Crystal record: HfMn3Fe3Si4Ge2 (P1)

This crystal was built from HfMn3Fe3Ge6 (P2; itself made from HfFe6Ge6 by substitution) by replacing 66.7% of the Ge by Si in an ordered pattern.

How was it computed?
PBEsol: plane-wave DFT (our DFT code), gave the structure
PET-OMat-S: machine-learned potential, relaxed for itself

Computing times, on virtual CPUs of a shared Intel Xeon (Granite Rapids) server
Method | k-points | One run
PBEsol (our DFT code) | 7×4×7 | 2.1 min on 16 CPUs
r2SCAN (VASP) | 7×4×7 | not given
PET-OMat-S | n/a | under 1 s on 1 CPU
One run is the wall time to compute the 13-atom cell from scratch, at fixed geometry with those k-points, plus any analysis of its bands, orbitals and charges, which differs between methods.

The formation energy's elemental references include antiferromagnetic fcc Mn. Bulk HfMn3Fe3Si4Ge2 was computed with parallel spins. At its relaxed geometry under PBEsol, the lower of two antiparallel starts ends about 15 meV per magnetic atom lower, so the moment, gap and stability given are not the ground state's. The k-mesh alone can make changes of about 3% in the density of states, so its trend here is hardly resolved.

Where are the atoms?
The crystal is triclinic (P1). Its primitive cell in extended XYZ format, in Å:
13
Lattice="2.4663 0.0006 4.2634 0.0009 7.7997 0.0006 -4.8777 -0.0006 -0.0016" pbc="T T T"
Mn -2.438 5.873 0.007
Mn -1.213 1.91 2.127
Mn -2.439 1.9 0.007
Fe -1.212 5.87 2.126
Fe -3.637 5.864 2.126
Fe -3.637 1.911 2.126
Ge 0 2.716 0.001
Ge 0.013 3.899 2.847
Si -2.432 7.784 1.436
Si 0.022 7.784 2.827
Si -2.421 3.902 1.416
Si 0 5.157 0.001
Hf -2.412 0.024 4.262

What does the calculation predict?
Formation energy (eV/atom): PBEsol gives −0.509, PET-OMat-S gives −0.424
Spin moment per atom (μB): PBEsol gives 0.66
Volume per atom (Å³): PBEsol gives 12.47, PET-OMat-S gives 12.95
Bulk modulus (GPa): PET-OMat-S gives 155

It has no band gap in PBEsol, and the states at the Fermi level are mainly Fe d and Mn d. r2SCAN in the program VASP disagrees on the spin moment per atom, giving 0.87 μB.

What is known of its stability?
At 0 K, PET-OMat-S finds no imaginary vibration in a supercell of 52 atoms. Its PBEsol energy of mixing from HfMn3Fe3Ge6 and HfMn3Fe3Si6 in the P2 structure is −5 meV/atom.